Al2CN2O2 (P63/mmc)

Al2CN2O2 was built from Y2CN2O2 (P63/mmc) by replacing Y by Al.

Our DFT code relaxed the cell in r2SCAN, with our DFT code's soft PAW datasets, plane waves to 500 eV, Gaussian smearing of 0.02 eV. That geometry also served for the hybrid HSE06 (our DFT code). A copy was also relaxed with PBEsol (our DFT code).

Computing times, on virtual CPUs of a shared AMD EPYC server
Method | k-points | One run
r2SCAN (our DFT code) | 9×9×2 | 24 s on 1 CPU
PBEsol (our DFT code) | 9×9×2 | 16 s on 1 CPU
revTPSS (VASP) | 9×9×2 | not given
HSE06 (our DFT code) | 5×5×1 | 18 s on 1 CPU
DD-RSH-CAM (our DFT code) | 5×5×1 | 19 s on 1 CPU
HSE06+BSE (VASP) | 8×8×2 | not given
One run is the wall time to compute the 14-atom cell from scratch, at fixed geometry with those k-points, plus any analysis of its bands, orbitals and charges, which differs between methods. One run of DD-RSH-CAM (our DFT code) leaves out the run for its permittivity. The time of a method with +BSE in its name includes its semilocal bands and screening, but not the run whose gap it borrows.

The cell's proportions changed by 41% as it relaxed. The formation energy's elemental references include diamond-cubic C.

The crystal is hexagonal (P63/mmc). Its primitive cell in POSCAR format:
Al2CN2O2
1.0
0 2.554 1.4746
0 -2.554 1.4746
18.1314 0 0
C N O Al
2 4 4 4
Direct
0 0 0.25
0 0 0.75
0 0 0.1828
0 0 0.8172
0 0 0.6828
0 0 0.3172
0.3333 0.6667 0.5739
0.6667 0.3333 0.4261
0.6667 0.3333 0.0739
0.3333 0.6667 0.9261
0.3333 0.6667 0.1096
0.6667 0.3333 0.8904
0.6667 0.3333 0.6096
0.3333 0.6667 0.3904

Property | r2SCAN | HSE06 | PBEsol
Band gap (eV) | 3.47 | 4.24 | 2.91
Formation energy (eV/atom) | −1.724 | n/a | −1.586
Volume per atom (Å³) | 9.76 | n/a | 9.86
Mean static permittivity | 9.2 | n/a | 9.0
Harmonic-mean electron mass (m_e) | 1.555 | n/a | 1.652

In r2SCAN the gap is indirect; the valence edge is mainly N p. The hybrid DD-RSH-CAM in our DFT code disagrees on the band gap, giving 5.86 eV. Excitons were added by the Bethe-Salpeter equation (HSE06+BSE, in VASP), on r2SCAN bands moved rigidly to the gap of HSE06. In tests, such excitons' binding energies lay 10 to 90% above those of published calculations. The ions are held still. In a polar crystal their screening weakens the real binding, at times severalfold if it is well under 1 eV. The equation's k-mesh and limited bands can put its refractive index 5% off, or 10% near the absorption edge. HSE06's gap is often 1 to 3 eV too narrow in a wide-gap crystal, and about 1 eV in a thin film, which puts the excitons too low by as much, and an index up to 15% too high. In HSE06+BSE, the lowest direct exciton's binding energy is 1.61 eV and the mean refractive index at 589 nm is 1.86. The binding energy counts from the smallest direct gap, and that exciton is dark or weak.

At 0 K, r2SCAN finds no imaginary vibration at the zone centre, though PBEsol finds it unstable against strain.